Relaxed structures: SrSb2

In SrSb2, every Sb atom was replaced by P, Sn or Pb. Each began in the structure of SrSb2, and the atoms and the lattice relaxed within its symmetry.

SrSb2 (P21/m), relaxed in PBEsol (VASP):
{"group": "P2_1/m", "cell": {"a": 4.836, "b": 4.314, "c": 8.976, "beta": 103.13}, "sites": [["Sb", "2e", 0.3023, 0.25, 0.5184], ["Sb", "2e", 0.4516, 0.75, 0.884], ["Sr", "2e", 0.0872, 0.75, 0.2081]]}

SrSb2 (P21/m), relaxed in OFR2 (VASP):
{"group": "P2_1/m", "cell": {"a": 4.863, "b": 4.295, "c": 9.13, "beta": 102.08}, "sites": [["Sb", "2e", 0.3086, 0.25, 0.5188], ["Sb", "2e", 0.4478, 0.75, 0.8882], ["Sr", "2e", 0.0917, 0.75, 0.2125]]}

SrP2 (P21/m), relaxed in PBEsol (VASP):
{"group": "P2_1/m", "cell": {"a": 4.357, "b": 3.636, "c": 8.468, "beta": 99.4}, "sites": [["P", "2e", 0.3483, 0.25, 0.5187], ["P", "2e", 0.4693, 0.75, 0.9195], ["Sr", "2e", 0.0783, 0.75, 0.2241]]}

SrP2 (P21/m), relaxed in r2SCAN (VASP):
{"group": "P2_1/m", "cell": {"a": 4.424, "b": 3.643, "c": 8.68, "beta": 98.96}, "sites": [["P", "2e", 0.3507, 0.25, 0.5179], ["P", "2e", 0.4662, 0.75, 0.922], ["Sr", "2e", 0.082, 0.75, 0.2278]]}

SrSn2 (C2/m), relaxed in r2SCAN (VASP):
{"group": "C2/m", "cell": {"a": 7.926, "b": 4.59, "c": 5.473, "beta": 90.09}, "sites": [["Sn", "4i", 0.1668, 0, 0.3876], ["Sr", "2b", 0, 0.5, 0]]}

SrSn2 (C2/m), relaxed in OFR2 (VASP):
{"group": "C2/m", "cell": {"a": 7.843, "b": 4.554, "c": 5.384, "beta": 90.18}, "sites": [["Sn", "4i", 0.1668, 0, 0.387], ["Sr", "2b", 0, 0.5, 0]]}

SrPb2 (P21/m), relaxed in PBEsol (VASP):
{"group": "P2_1/m", "cell": {"a": 5.124, "b": 4.79, "c": 8.302, "beta": 90.01}, "sites": [["Pb", "2e", 0.3693, 0.25, 0.4174], ["Pb", "2e", 0.3706, 0.75, 0.9164], ["Sr", "2e", 0.0007, 0.75, 0.2495]]}

SrPb2 (P21/m), held on the lattice of SrSb2, relaxed in PBEsol (VASP):
{"group": "P2_1/m", "cell": {"a": 4.836, "b": 4.314, "c": 8.976, "beta": 103.13}, "sites": [["Pb", "2e", 0.2736, 0.25, 0.5357], ["Pb", "2e", 0.4351, 0.75, 0.8683], ["Sr", "2e", 0.0913, 0.75, 0.1888]]}

SrPb2 (P21/m), held on the lattice of SrSb2, relaxed in r2SCAN (VASP):
{"group": "P2_1/m", "cell": {"a": 4.933, "b": 4.336, "c": 9.341, "beta": 102.22}, "sites": [["Pb", "2e", 0.2789, 0.25, 0.5408], ["Pb", "2e", 0.439, 0.75, 0.8781], ["Sr", "2e", 0.0909, 0.75, 0.1907]]}
